Relaxed structures: Al3NO3

In Al3NO3, one N atom in 4 was replaced by C or Si. All runs used one cell of 28 atoms, in which the atoms and the lattice relaxed.

C substituting for N in Al3NO3 (R-3m), 1 in 4, spin-polarized, relaxed in PBE (Quantum ESPRESSO):
28
Lattice="-5.6849 0 0 -2.8425 -4.9233 0 2.8425 -1.6411 9.5148" pbc="T T T"
N -5.685 -3.282 1.001
O -2.842 -3.18 1.161
O -4.175 -0.872 1.161
O -1.51 -0.872 1.161
Al -2.842 -4.923 1.784
Al -2.842 -1.641 2.381
Al -5.685 -3.282 2.85
O -5.685 -5.009 3.566
O -4.189 -2.419 3.566
O -1.496 -2.419 3.566
C -2.842 -4.923 3.674
Al -4.274 -5.75 4.804
Al -1.411 -5.75 4.804
Al -2.842 -3.27 4.804
N -2.842 -1.641 5.789
O -4.193 -4.144 5.989
O -1.492 -4.144 5.989
O 0 -1.559 5.989
Al 0 -3.282 6.679
Al -2.842 -4.923 7.155
Al -2.842 -1.641 7.63
O -4.192 -5.702 8.315
O -1.493 -5.702 8.315
O -2.842 -3.365 8.315
N 0 -3.282 8.5
Al -1.416 -4.1 9.511
Al 1.416 -4.1 9.511
Al 0 -1.647 9.511

Si substituting for N in Al3NO3 (R-3m), 1 in 4, spin-polarized, relaxed in PBE (Quantum ESPRESSO):
28
Lattice="-5.7569 0 0 -2.8784 -4.9856 0 2.8784 -1.6619 9.8444" pbc="T T T"
N -5.757 -3.324 1.011
O -2.878 -3.189 1.079
O -4.201 -0.898 1.079
O -1.556 -0.898 1.079
Al -2.878 -4.986 1.423
Al -2.878 -1.662 2.525
Al -5.757 -3.324 2.932
Si -2.878 -4.986 3.612
O -5.757 -5.081 3.693
O -4.235 -2.445 3.693
O -1.522 -2.445 3.693
Al -4.363 -5.843 5.112
Al -1.394 -5.843 5.112
Al -2.878 -3.271 5.112
N -2.878 -1.662 6.073
O -4.246 -4.196 6.299
O -1.511 -4.196 6.299
O 0 -1.579 6.299
Al 0 -3.324 6.974
Al -2.878 -4.986 7.457
Al -2.878 -1.662 7.935
O -4.251 -5.778 8.617
O -1.506 -5.778 8.617
O -2.878 -3.401 8.617
N 0 -3.324 8.779
Al -1.423 -4.145 9.823
Al 1.423 -4.145 9.823
Al 0 -1.681 9.823
